Relaxed structures: In2Si2O7

One point defect at a time was put into In2Si2O7: O vacancy (site 2 of 3); Si vacancy; Si-on-In antisite. The perfect cell has 33 atoms. Its lattice was held, and the atoms relaxed.

A neutral O vacancy (site 2 of 3) in In2Si2O7 (C2/m), 33-atom cell, relaxed in PBE (Quantum ESPRESSO):
{"group": "C2/m", "cell": {"a": 12.822, "b": 8.729, "c": 7.303, "beta": 94.25}, "sites": [["In", "4g", 0, 0.3107, 0], ["In", "8j", 0.1669, 0.1899, 0.6697], ["O", "4i", 0.0442, 0.5, 0.1883], ["O", "4i", 0.1107, 0, 0.4957], ["O", "4i", 0.1657, 0, 0.1605], ["O", "4i", 0.2283, 0, 0.8286], ["O", "8j", 0.0062, 0.1546, 0.7737], ["O", "8j", 0.16, 0.3474, 0.4542], ["O", "8j", 0.162, 0.3436, 0.9031], ["Si", "4i", 0.0634, 0, 0.2803], ["Si", "4i", 0.083, 0.5, 0.4112], ["Si", "4i", 0.2301, 0.5, 0.9526]]}

A neutral Si vacancy in In2Si2O7 (C2/m), 33-atom cell, spin-polarized, relaxed in PBE (Quantum ESPRESSO):
32
Lattice="-5.6481 0 -4.6289 -4.4201 -4.3646 4.6439 -4.4201 4.3646 4.6439" pbc="T T T"
O -6.023 0 -2.618
Si -7.563 0 -1.955
O -7.904 -1.347 -1.087
O -4.217 0 -1.135
O -7.904 1.347 -1.087
In -6.696 -2.694 0.01
In -6.696 2.694 0.01
O -8.603 -2.594 1.089
O -5.345 -1.356 1.062
O -5.345 1.356 1.062
O -8.603 2.594 1.089
O -2.786 0 1.269
O -9.654 0 1.358
Si -5.674 0 1.937
O -7.236 0 2.379
Si -8.817 0 2.769
O -4.82 0 3.344
O -11.64 0 3.354
O -5.818 -3.006 3.615
O -5.818 3.006 3.615
O -9.134 -1.323 3.7
O -9.134 1.323 3.7
In -7.798 -2.673 4.637
In -7.798 2.673 4.637
In -4.48 -1.677 4.655
In -4.48 1.677 4.655
O -6.469 -1.345 5.644
O -6.469 1.345 5.644
O -10.818 0 6.02
Si -6.774 0 6.548
O -8.361 0 6.93
Si -9.917 0 7.381

A neutral Si-on-In antisite in In2Si2O7 (C2/m), 33-atom cell, relaxed in PBE (Quantum ESPRESSO):
{"group": "C2", "cell": {"a": 12.822, "b": 8.729, "c": 7.303, "beta": 94.25}, "sites": [["In", "2b", 0, 0.3654, 0.5], ["In", "4c", 0.1523, 0.4877, 0.1588], ["In", "4c", 0.1888, 0.8673, 0.1702], ["O", "2a", 0, 0.1198, 0], ["O", "4c", 0.0006, 0.5374, 0.2816], ["O", "4c", 0.0356, 0.8433, 0.6702], ["O", "4c", 0.0503, 0.1418, 0.6571], ["O", "4c", 0.1088, 0.6949, 0.9909], ["O", "4c", 0.134, 0.0046, 0.4065], ["O", "4c", 0.1513, 0.3196, 0.9253], ["O", "4c", 0.1528, 0.3217, 0.3918], ["O", "4c", 0.1853, 0.0128, 0.9347], ["O", "4c", 0.1946, 0.6263, 0.6911], ["O", "4c", 0.227, 0.6691, 0.3437], ["Si", "2b", 0, 0.9793, 0.5], ["Si", "4c", 0.0809, 0.6837, 0.7649], ["Si", "4c", 0.0993, 0.1487, 0.8765], ["Si", "4c", 0.2131, 0.1589, 0.4493]]}
